Tetragonal Pb2HfRuO6 from first principles

This crystal was derived from Pb2ZrTiO6 (P4mm; itself made from PbTiO3 by substitution) by replacing Zr by Hf, then replacing Ti by Ru.

Method
Structure relaxed by PBE in a DFT program. Relaxed separately: the machine-learned potential MACE-MPA-0.

Computing times, on virtual CPUs of a shared Intel Xeon (Granite Rapids) server
Method | k-points | One run
PBE | 5×5×7 | 2.1 min on 1 CPU
MACE-MPA-0 | n/a | under 1 s on 1 CPU
One run is the wall time to compute the 10-atom cell from scratch, at fixed geometry with those k-points, plus any analysis of its bands, orbitals and charges, which differs between methods.

A machine-learned potential finds that this structure, once disturbed, distorts and gains at least 11 meV per atom. The density of states is a broadened average over interpolated bands, and can be 20% or more from the value at the Fermi level itself. PBE often misses the gap of magnetic compounds like this one. Bulk Pb2HfRuO6 was computed with parallel spins. At its relaxed geometry under PBE, the lower of two antiparallel starts ends within 15 meV per magnetic atom, so the true order is left open.

Structure
The crystal is tetragonal (P4mm). Its primitive cell in extended XYZ format, in Å:
10
Lattice="5.7763 0 0 0 5.7763 0 0 0 4.0849" pbc="T T T"
O 1.415 4.362 1.992
O 4.362 4.362 1.992
O 0 0 3.991
O 4.362 1.415 1.992
O 1.415 1.415 1.992
O 2.888 2.888 3.934
Ru 0 0 1.934
Hf 2.888 2.888 1.851
Pb 0 2.888 3.682
Pb 2.888 0 3.682

Properties
Property | PBE | MACE-MPA-0
Formation energy (eV/atom) | −1.693 | −1.892
Spin moment per atom (μB) | 0.18 | n/a
Volume per atom (Å³) | 13.63 | 13.79
Density of states at E_F (states/eV per atom) | 0.30 | n/a

It has no band gap in PBE, and the states at the Fermi level are mainly Ru d and O p.

Stability
At 0 K, MACE-MPA-0 finds it unstable, with imaginary vibration at the zone centre (down to 27i cm⁻¹).